Crystal record: Ba3Cr2MoO9 (P63/mmc)

The starting structure is Materials Project mp-557755.

VASP relaxed the atoms and the lattice in PBE+U, with PBE PAW potentials (O, Cr_pv, Mo_pv, Ba_sv_GW), a 520 eV cutoff, Gaussian smearing of 0.05 eV, U = 3.7 eV on Cr d, U = 4.38 eV on Mo d and 5×5×2 k-points along the computed cell's own vectors. r2SCAN was run once at that geometry, with no U, from the same starting spins. Its potential for Cr has the 3p shell in the core. The spins are collinear and spin–orbit coupling is left out, so no moment has an orbital part. An atom's moment is the part within a sphere round it, so the atoms' moments needn't add up to the cell's. In a test, such moments on V to Ni lay typically 0.2 to 0.4 μB from measured ordered moments. In a test, a search of spin orders like the one below ended with antiparallel spins for three in four known antiferromagnets, and with parallel ones for seven in eight ferromagnets.

Computing times, on virtual CPUs of a shared Intel Xeon server
Method | k-points | Work | Runs | Total CPU time
PBE+U (VASP) | 5×5×2 | 1 cell of 30 atoms, relaxed | 7 | 6.4 h
r2SCAN (VASP) | 5×5×2 | 1 cell of 30 atoms, fixed geometry | 1 | 1.8 h
A total includes any relaxation, mostly from another method's geometry, and further runs for band edges, spin states, other properties or references, whose cells and meshes can differ.

The PBE+U formation energy is against the pure elements, each relaxed by the same method but with no U on Cr or Mo. It includes the fitted corrections of Wang et al. (2021) that the Materials Project uses: −0.687 eV for each O, −1.999 eV for each Cr and −3.202 eV for each Mo. In a test on known compounds, such values lay typically 0.05 eV per atom from measured enthalpies, and over 0.18 in one case of ten. It doesn't show whether the crystal is stable against other compounds.

The crystal is hexagonal (P63/mmc). Its 30-atom cell in JSON:
{"lattice_angstrom": [[5.7637, 0.0, 0.0], [-2.8818, 4.9915, 0.0], [0.0, 0.0, 14.1765]], "species": ["O", "O", "O", "O", "O", "O", "O", "O", "O", "O", "O", "O", "O", "O", "O", "O", "O", "O", "Cr", "Cr", "Cr", "Cr", "Mo", "Mo", "Ba", "Ba", "Ba", "Ba", "Ba", "Ba"], "fractional": [[0.4853, 0.9706, 0.75], [0.4853, 0.5147, 0.75], [0.0294, 0.5147, 0.75], [0.5147, 0.0294, 0.25], [0.5147, 0.4853, 0.25], [0.9706, 0.4853, 0.25], [0.8403, 0.6806, 0.422], [0.8403, 0.1597, 0.422], [0.3194, 0.1597, 0.422], [0.1597, 0.3194, 0.578], [0.1597, 0.8403, 0.578], [0.6806, 0.8403, 0.578], [0.1597, 0.3194, 0.922], [0.1597, 0.8403, 0.922], [0.6806, 0.8403, 0.922], [0.8403, 0.6806, 0.078], [0.8403, 0.1597, 0.078], [0.3194, 0.1597, 0.078], [0.3333, 0.6667, 0.6591], [0.6667, 0.3333, 0.1591], [0.6667, 0.3333, 0.3409], [0.3333, 0.6667, 0.8409], [0.0, 0.0, 0.5], [0.0, 0.0, 0.0], [0.0, 0.0, 0.75], [0.0, 0.0, 0.25], [0.6667, 0.3333, 0.6028], [0.3333, 0.6667, 0.3972], [0.3333, 0.6667, 0.1028], [0.6667, 0.3333, 0.8972]]}

Spin moments in μB, in the same order of atoms:
PBE+U: 0.00 0.00 0.00 0.00 0.00 0.00 0.01 0.01 0.01 −0.01 −0.01 −0.01 0.01 0.01 0.01 −0.01 −0.01 −0.01 2.86 2.86 −2.86 −2.86 0.00 0.00 0.00 0.00 0.00 0.00 0.00 0.00
r2SCAN: 0.00 0.00 0.00 0.00 0.00 0.00 0.01 0.01 0.01 −0.01 −0.01 −0.01 0.01 0.01 0.01 −0.01 −0.01 −0.01 2.73 2.73 −2.73 −2.73 0.00 0.00 0.00 0.00 0.00 0.00 0.00 0.00

Property | Method and value
Net spin moment of the 30-atom cell | PBE+U gives 0.00 μB, r2SCAN gives 0.00 μB
Formation energy | PBE+U gives −2.740 eV/atom
Volume | PBE+U gives 13.59 Å³ per atom

In PBE+U the state given has antiparallel spins that cancel, and a gap at the computed k-points. Its spins started with sizes of 4 μB on Cr. The crystal was first relaxed from a start with parallel spins, and two other patterns of signs were then tried at that geometry. The lower lay 35 meV per atom of Cr below the first state, so it was relaxed in its turn and is the one given. The first had parallel spins, with a net moment of 12.00 μB for this cell. An order that wasn't tried may lie lower. The relaxation kept the symmetry of the atoms and their starting spins. Any distortions of under 0.02 Å were then averaged out.